Relaxed structures: Pb4SSeTe2

In Pb4SSeTe2, every Pb atom was replaced by Cd or Sn. Each began in the structure of Pb4SSeTe2, and the atoms and the lattice relaxed within its symmetry.

Pb4SSeTe2 (Pm), relaxed in LDA (VASP):
{"group": "Pm", "cell": {"a": 7.334, "b": 4.27, "c": 7.883, "beta": 90.01}, "sites": [["Pb", "1a", 0.7376, 0, 0.9744], ["Pb", "1a", 0.7528, 0, 0.4837], ["Pb", "1b", 0.2424, 0.5, 0.4895], ["Pb", "1b", 0.2684, 0.5, 0.9837], ["S", "1b", 0.5849, 0.5, 0.7908], ["Se", "1b", 0.9141, 0.5, 0.2842], ["Te", "1a", 0.0866, 0, 0.7468], ["Te", "1a", 0.4133, 0, 0.2468]]}

Cd4SSeTe2 (Pm), relaxed in r2SCAN (VASP):
{"group": "Pm", "cell": {"a": 7.265, "b": 4.447, "c": 7.676, "beta": 90.07}, "sites": [["Cd", "1a", 0.4211, 0, 0.928], ["Cd", "1a", 0.9205, 0, 0.5628], ["Cd", "1b", 0.4641, 0.5, 0.4046], ["Cd", "1b", 0.9449, 0.5, 0.105], ["S", "1b", 0.816, 0.5, 0.416], ["Se", "1b", 0.3116, 0.5, 0.0892], ["Te", "1a", 0.3111, 0, 0.5757], ["Te", "1a", 0.8107, 0, 0.9187]]}

Cd4SSeTe2 (Pm), relaxed in LDA (VASP):
{"group": "Pm", "cell": {"a": 7.13, "b": 4.356, "c": 7.523, "beta": 90.06}, "sites": [["Cd", "1a", 0.4214, 0, 0.9279], ["Cd", "1a", 0.921, 0, 0.5625], ["Cd", "1b", 0.4647, 0.5, 0.4048], ["Cd", "1b", 0.9445, 0.5, 0.105], ["S", "1b", 0.8162, 0.5, 0.4163], ["Se", "1b", 0.3112, 0.5, 0.0897], ["Te", "1a", 0.3107, 0, 0.5757], ["Te", "1a", 0.8104, 0, 0.918]]}

Sn4SSeTe2 (Pm), relaxed in r2SCAN (VASP):
{"group": "Pm", "cell": {"a": 6.511, "b": 4.185, "c": 8.967, "beta": 90.55}, "sites": [["S", "1b", 0.5949, 0.5, 0.8431], ["Se", "1b", 0.9049, 0.5, 0.3279], ["Sn", "1a", 0.7214, 0, 0.4813], ["Sn", "1a", 0.7679, 0, 0.9837], ["Sn", "1b", 0.2453, 0.5, 0.9856], ["Sn", "1b", 0.2655, 0.5, 0.4948], ["Te", "1a", 0.0991, 0, 0.6921], ["Te", "1a", 0.4011, 0, 0.1915]]}

Sn4SSeTe2 (Pm), relaxed in LDA (VASP):
{"group": "Pm", "cell": {"a": 6.254, "b": 4.166, "c": 8.393, "beta": 90.2}, "sites": [["S", "1b", 0.6105, 0.5, 0.8399], ["Se", "1b", 0.8875, 0.5, 0.3251], ["Sn", "1a", 0.7104, 0, 0.5028], ["Sn", "1a", 0.7812, 0, 0.0002], ["Sn", "1b", 0.2316, 0.5, 0.9675], ["Sn", "1b", 0.2802, 0.5, 0.4723], ["Te", "1a", 0.1156, 0, 0.6955], ["Te", "1a", 0.3829, 0, 0.1968]]}

Sn4SSeTe2 (Pm), held on the lattice of Pb4SSeTe2, relaxed in r2SCAN (VASP):
{"group": "Pm", "cell": {"a": 7.574, "b": 4.363, "c": 8.126, "beta": 90.06}, "sites": [["S", "1b", 0.6299, 0.5, 0.1707], ["Se", "1b", 0.8722, 0.5, 0.685], ["Sn", "1a", 0.7266, 0, 0.5069], ["Sn", "1a", 0.7652, 0, 0.0115], ["Sn", "1b", 0.1892, 0.5, 0.5188], ["Sn", "1b", 0.3229, 0.5, 0.0258], ["Te", "1a", 0.075, 0, 0.2911], ["Te", "1a", 0.4189, 0, 0.7902]]}

Sn4SSeTe2 (Pm), held on the lattice of Pb4SSeTe2, relaxed in LDA (VASP):
{"group": "Pm", "cell": {"a": 7.339, "b": 4.274, "c": 7.874, "beta": 90.03}, "sites": [["S", "1b", 0.5957, 0.5, 0.8105], ["Se", "1b", 0.9005, 0.5, 0.2996], ["Sn", "1a", 0.7444, 0, 0.4829], ["Sn", "1a", 0.7448, 0, 0.9734], ["Sn", "1b", 0.2237, 0.5, 0.483], ["Sn", "1b", 0.2866, 0.5, 0.9786], ["Te", "1a", 0.0924, 0, 0.7357], ["Te", "1a", 0.4118, 0, 0.2363]]}
